Computed properties of Fe7Co (Immm)

The starting structure is that of Fe (Im-3m), with 1/8 of the Fe replaced by Co in one ordered arrangement.

PBEsol: plane-wave DFT, gave the structure
MACE-MPA-0: machine-learned potential, relaxed for itself

Computing times, on virtual CPUs of a shared Intel Xeon (Granite Rapids) server
Method | k-points | One run
PBEsol | 13×13×13 | 1.8 min on 12 CPUs
MACE-MPA-0 | n/a | under 1 s on 1 CPU
One run is the wall time to compute the 8-atom cell from scratch, at fixed geometry with those k-points, plus any analysis of its bands, orbitals and charges, which differs between methods.

The density of states is a broadened average over interpolated bands, and can be 20% or more from the value at the Fermi level itself. The spins were started parallel, and another order may lie lower. The k-mesh alone can make changes of about 3% in the density of states, so its trend here is hardly resolved.

Property | PBEsol | MACE-MPA-0
Formation energy (eV/atom) | −0.004 | −0.021
Spin moment per atom (μB) | 2.21 | n/a
Volume per atom (Å³) | 10.93 | 11.83
Bulk modulus (GPa) | n/a | 217
Density of states at E_F (states/eV per atom) | 0.84 | n/a

It has no band gap in PBEsol, and the states at the Fermi level are mainly Fe d.

At 0 K, MACE-MPA-0 finds no imaginary vibration in a supercell of 64 atoms.

The crystal is orthorhombic (Immm). Its primitive cell in fractional coordinates:
a, b, c = 2.798, 3.948, 8.279 Å; α, β, γ = 103.79°, 99.73°, 90°
Fe 0.5 0.5 0
Fe 0.8751 0.3751 0.7502
Fe 0.2505 0.2505 0.5011
Fe 0.6247 0.1247 0.2494
Fe 0.3753 0.8753 0.7506
Fe 0.7495 0.7495 0.4989
Fe 0.1249 0.6249 0.2498
Co 0 0 0